HfTiO (P2/m)

HfTiO was derived from Ti2O (P-3m1) by making a 1 + 1 superlattice of Ti and Hf (11-20) planes.

Method
We optimised the atoms and lattice with plane-wave r2SCAN in VASP, keeping the symmetry. We then ran the hybrid HSE06 (VASP) on the result. For comparison we relaxed it with PBEsol (Quantum ESPRESSO) and the machine-learned potential SevenNet-0.

Computing times, on virtual CPUs of a shared Intel Xeon server
Method | k-points | One run
r2SCAN (VASP) | 12×8×7 | not given
r2SCAN (GPAW) | 12×8×7 | 8.5 min on 8 CPUs
PBEsol (Quantum ESPRESSO) | 12×8×7 | not given
TPSS (VASP) | 12×8×7 | not given
HSE06 (VASP) | 12×8×6 | not given
SevenNet-0 | n/a | under 1 s on 1 CPU
PBEsol+DMFT (w2dynamics) | 12×8×6 | not given
One run is the wall time to compute the 6-atom cell from scratch, at fixed geometry with those k-points, plus any analysis of its bands, orbitals and charges, which differs between methods. HSE06 (VASP) takes its exact exchange from every second k-point along each axis. DMFT's k-points and times are for primitive cells, which can have fewer atoms, and one run covers its bands and all the iterations of its loop.

HSE06 tends to make a metal's bands too wide and its moments too large, so a GGA is often nearer to measurement. The density of states is a broadened average over interpolated bands, and can be 20% or more from the value at the Fermi level itself.

Structure
Monoclinic, P2/m (No. 10), with a = 5.007 Å, b = 3.094 Å, c = 5.316 Å, β = 90.6°
O 1a (0, 0, 0), 1f (0, 1/2, 1/2)
Hf 2m (0.273, 0, 0.676)
Ti 2n (0.264, 1/2, 0.166)

Properties
Method | Formation energy (eV/atom) | Volume per atom (Å³) | Bulk modulus (GPa) | Density of states within 0.4 eV of E_F (states/eV per atom)
r2SCAN | −1.937 | 13.73 | n/a | 0.32
HSE06 | n/a | n/a | n/a | 0.24
PBEsol | −1.840 | 13.51 | n/a | 0.39
SevenNet-0 | −1.890 | 13.66 | 224 | n/a

It has no band gap in r2SCAN, and the states at the Fermi level are mainly Ti d and Hf d. It has none in HSE06 either. Dynamical mean-field theory (PBEsol+DMFT in w2dynamics; U = 4.6 eV and J = 0.57 eV on Ti d; a static U of 8 eV on O p) describes the paramagnet at 600 K. Such results depend on U and J, and some true Mott insulators stay metals. The paramagnet is a Fermi liquid. It has a mass enhancement of 1.1 and no large unscreened d moment.

Stability
At 0 K, SevenNet-0 finds no imaginary vibration in a supercell of 48 atoms.